Relaxed structures: TiO2

Biaxial strain was applied to TiO2 in the (0001) plane. Positive strain is tensile. The atoms and the rest of the lattice relaxed, so that the only stress is the imposed one.

TiO2 (P3221), +0.8% biaxial strain in the (0001) plane, relaxed in PBE:
{"group": "P3_221", "cell": {"a": 5.795, "c": 6.25}, "sites": [["O", "6c", 0.2124, 0.7852, 0.5009], ["Ti", "3a", 0, 0.4993, "1/3"]]}

TiO2 (P3221), +1.6% biaxial strain in the (0001) plane, relaxed in PBE:
{"group": "P3_221", "cell": {"a": 5.841, "c": 6.183}, "sites": [["O", "6c", 0.2133, 0.7849, 0.5007], ["Ti", "3a", 0, 0.4995, "1/3"]]}

TiO2 (P3221), +2.4% biaxial strain in the (0001) plane, relaxed in PBE:
{"group": "P3_221", "cell": {"a": 5.887, "c": 6.115}, "sites": [["O", "6c", 0.214, 0.7845, 0.5006], ["Ti", "3a", 0, 0.4996, "1/3"]]}

TiO2 (P3221), +2.4% biaxial strain in the (0001) plane, other dimensions held, relaxed in PBE:
{"group": "P3_221", "cell": {"a": 5.887, "c": 6.317}, "sites": [["O", "6c", 0.2172, 0.7826, 0.5001], ["Ti", "3a", 0, 0.4999, "1/3"]]}
